Relaxed structures: LaAlWO6

In LaAlWO6, every La atom was replaced by Sc, Y or Lu. Each began in the structure of LaAlWO6, and the atoms and the lattice relaxed within its symmetry.

LaAlWO6 (P312), relaxed in r2SCAN:
{"group": "P312", "cell": {"a": 5.065, "c": 5.186}, "sites": [["Al", "1d", "1/3", "2/3", 0.5], ["La", "1a", 0, 0, 0], ["O", "6l", 0.002, 0.3804, 0.7057], ["W", "1f", "2/3", "1/3", 0.5]]}

ScAlWO6 (P312), relaxed in PBEsol:
{"group": "P312", "cell": {"a": 4.938, "c": 4.557}, "sites": [["Al", "1d", "1/3", "2/3", 0.5], ["O", "6l", 0.0018, 0.3527, 0.7286], ["Sc", "1a", 0, 0, 0], ["W", "1f", "2/3", "1/3", 0.5]]}

YAlWO6 (P312), relaxed in PBEsol:
{"group": "P312", "cell": {"a": 5.004, "c": 4.849}, "sites": [["Al", "1d", "1/3", "2/3", 0.5], ["O", "6l", 0.0019, 0.3657, 0.7173], ["W", "1f", "2/3", "1/3", 0.5], ["Y", "1a", 0, 0, 0]]}

LuAlWO6 (P312), relaxed in PBEsol:
{"group": "P312", "cell": {"a": 4.987, "c": 4.753}, "sites": [["Al", "1d", "1/3", "2/3", 0.5], ["Lu", "1a", 0, 0, 0], ["O", "6l", 0.002, 0.3619, 0.7207], ["W", "1f", "2/3", "1/3", 0.5]]}

LuAlWO6 (P312), held on the lattice of LaAlWO6, relaxed in r2SCAN:
{"group": "P312", "cell": {"a": 5.065, "c": 5.186}, "sites": [["Al", "1d", "1/3", "2/3", 0.5], ["Lu", "1a", 0, 0, 0], ["O", "6l", 0.3614, 0.0015, 0.7065], ["W", "1f", "2/3", "1/3", 0.5]]}

LuAlWO6 (P312), held on the lattice of LaAlWO6, relaxed in PBEsol:
{"group": "P312", "cell": {"a": 5.058, "c": 5.151}, "sites": [["Al", "1d", "1/3", "2/3", 0.5], ["Lu", "1a", 0, 0, 0], ["O", "6l", 0.3601, 0.0018, 0.7082], ["W", "1f", "2/3", "1/3", 0.5]]}
